Relaxed structures: ScNbSi4

Films of ScNbSi4 with (110) faces were cut to different thicknesses. Each has the bulk's composition, and bare surfaces. Indices refer to the conventional cell of the ordered crystal (F222). The in-plane lattice was held at the bulk's, and all atoms relaxed.

The (110) surface of ScNbSi4 (F222), 4.2 Å film, relaxed in PBEsol (GPAW):
12
Lattice="4.8661 0 0 0 8.756 0 0 0 16.4864" pbc="T T F"
Sc 1.86 7.661 6.955
Si 4.291 0.744 7.082
Si 4.296 5.823 7.081
Si 1.858 1.864 7.263
Si 1.861 4.704 7.265
Nb 4.292 3.283 7.629
Nb 4.292 7.661 8.857
Si 1.857 0.326 9.221
Si 1.859 6.242 9.224
Si 4.288 1.445 9.406
Si 4.293 5.122 9.404
Sc 1.858 3.283 9.531

The (110) surface of ScNbSi4 (F222), 6.4 Å film, relaxed in PBEsol (GPAW):
18
Lattice="4.8661 0 0 0 8.756 0 0 0 18.6066" pbc="T T F"
Si 2.823 4.708 6.525
Si 0.239 6.149 6.516
Sc 1.111 8.709 7.104
Nb 3.589 2.294 7.406
Si 0.096 4.337 8.005
Si 2.5 6.645 7.992
Si 3.628 8.73 8.449
Si 1.19 2.186 8.543
Sc 2.478 4.366 9.303
Nb 0.045 6.624 9.303
Si 3.766 2.186 10.063
Si 1.328 8.73 10.158
Si 4.86 4.337 10.602
Si 2.457 6.645 10.614
Nb 1.368 2.294 11.201
Sc 3.846 8.709 11.503
Si 2.133 4.708 12.081
Si 4.718 6.149 12.091
